Computed properties of BaSrCuO3 (C2/c)

BaSrCuO3 was derived from Ba2CuO3 (Immm) by replacing 50% of the Ba by Sr in an ordered pattern.

How was it computed?
The geometry is from r2SCAN (VASP, 520 eV cutoff) under symmetry constraints. Values from PBEsol (VASP) and the machine-learned potential MACE-MPA-0 follow a separate relaxation.

Computing times, on virtual CPUs of a shared Intel Xeon server
Method | k-points | One run
r2SCAN (VASP) | 6×6×6 | not given
r2SCAN (GPAW) | 6×6×6 | 10 min on 8 CPUs
PBEsol (VASP) | 6×6×6 | not given
TM (VASP) | 6×6×6 | not given
MACE-MPA-0 | n/a | under 1 s on 1 CPU
PBEsol+DMFT (w2dynamics) | 8×6×8 | not given
One run is the wall time to compute the 12-atom cell from scratch, at fixed geometry with those k-points, plus any analysis of its bands, orbitals and charges, which differs between methods. DMFT's k-points and times are for primitive cells, which can have fewer atoms, and one run covers its bands and all the iterations of its loop.

The density of states is a broadened average over interpolated bands, and can be 20% or more from the value at the Fermi level itself. A review of the runs doubts the band gap from PBEsol (VASP), r2SCAN (VASP), TM (VASP) and HSE06 (VASP), as a missing or small moment may come from starting with too little spin, or none.

Where are the atoms?
data_BaSrCuO3
_symmetry_space_group_name_H-M 'C2/c'
_symmetry_Int_Tables_number 15
_cell_length_a 5.45
_cell_length_b 12.853
_cell_length_c 5.452
_cell_angle_alpha 90
_cell_angle_beta 95.63
_cell_angle_gamma 90
loop_
_atom_site_label
_atom_site_fract_x
_atom_site_fract_y
_atom_site_fract_z
O1 0.25 0.75 0
O2 0 0.1052 0.75
O3 0 0.594 0.25
Cu1 0 0.7462 0.25
Ba1 0 0.1007 0.25
Sr1 0 0.3932 0.25

What does the calculation predict?
Formation energy (eV/atom): r2SCAN gives −2.254, PBEsol gives −2.114, MACE-MPA-0 gives −2.119
Volume per atom (Å³): r2SCAN gives 15.84, PBEsol gives 15.47, MACE-MPA-0 gives 16.28
Bulk modulus (GPa): MACE-MPA-0 gives 88
Density of states within 0.4 eV of E_F (states/eV per atom): r2SCAN gives 0.13, PBEsol gives 0.13

It has no band gap in r2SCAN, and the states at the Fermi level are mainly Cu d and O p. The hybrid HSE06 in the program VASP has no result, as it failed a test of convergence. Dynamical mean-field theory (PBEsol+DMFT in w2dynamics; U = 9.4 eV and J = 0.98 eV on Cu d; a static U of 8 eV on O p) describes the paramagnet at 600 K. Such results depend on U and J, and some true Mott insulators stay metals. The paramagnet is a Fermi liquid. It has a mass enhancement of 1.4 and no large unscreened d moment.

What is known of its stability?
At 0 K, MACE-MPA-0 finds no imaginary vibration in a supercell of 48 atoms. Its r2SCAN energy of mixing from Ba2CuO3 and Sr2CuO3 in the Immm structure is +26 meV/atom.